Relaxed structures: Al4P2AsSb

In Al4P2AsSb at 1.5 GPa, every Sb atom was replaced by N or Bi. Each began in the structure of Al4P2AsSb, and the atoms and the lattice relaxed at 1.5 GPa within its symmetry.

Al4P2AsSb (Pmm2), at 1.5 GPa, relaxed in LDA (CP2K):
{"group": "Pmm2", "cell": {"a": 3.964, "b": 7.934, "c": 5.605}, "sites": [["Al", "1a", 0, 0, 0.2497], ["Al", "1b", 0, 0.5, 0.287], ["Al", "2h", 0.5, 0.2359, 0.7322], ["As", "1c", 0.5, 0, 0.0009], ["P", "2g", 0, 0.2413, 0.4996], ["Sb", "1d", 0.5, 0.5, 0.9988]]}

Al4P2AsN (Pmm2), at 1.5 GPa, relaxed in PBE (VASP):
{"group": "Pmm2", "cell": {"a": 3.7, "b": 7.546, "c": 5.155}, "sites": [["Al", "1a", 0, 0, 0.2909], ["Al", "1b", 0, 0.5, 0.1792], ["Al", "2h", 0.5, 0.2931, 0.7739], ["As", "1c", 0.5, 0, 0.9937], ["N", "1d", 0.5, 0.5, 0.9936], ["P", "2g", 0, 0.2746, 0.4974]]}

Al4P2AsN (Pmm2), at 1.5 GPa, relaxed in LDA (CP2K):
{"group": "Pmm2", "cell": {"a": 3.643, "b": 7.444, "c": 5.073}, "sites": [["Al", "1a", 0, 0, 0.2914], ["Al", "1b", 0, 0.5, 0.1776], ["Al", "2h", 0.5, 0.2929, 0.7748], ["As", "1c", 0.5, 0, 0.9934], ["N", "1d", 0.5, 0.5, 0.9941], ["P", "2g", 0, 0.2749, 0.497]]}

Al4P2AsBi (Pmm2), at 1.5 GPa, relaxed in PBE (VASP):
{"group": "Pmm2", "cell": {"a": 4.045, "b": 8.113, "c": 5.742}, "sites": [["Al", "1a", 0, 0, 0.2479], ["Al", "1b", 0, 0.5, 0.2989], ["Al", "2h", 0.5, 0.2306, 0.7278], ["As", "1c", 0.5, 0, 0.0011], ["Bi", "1d", 0.5, 0.5, 0.9977], ["P", "2g", 0, 0.2383, 0.4994]]}

Al4P2AsBi (Pmm2), at 1.5 GPa, relaxed in LDA (CP2K):
{"group": "Pmm2", "cell": {"a": 3.985, "b": 7.981, "c": 5.641}, "sites": [["Al", "1a", 0, 0, 0.2473], ["Al", "1b", 0, 0.5, 0.296], ["Al", "2h", 0.5, 0.2313, 0.7292], ["As", "1c", 0.5, 0, 0.0013], ["Bi", "1d", 0.5, 0.5, 0.998], ["P", "2g", 0, 0.2388, 0.4994]]}
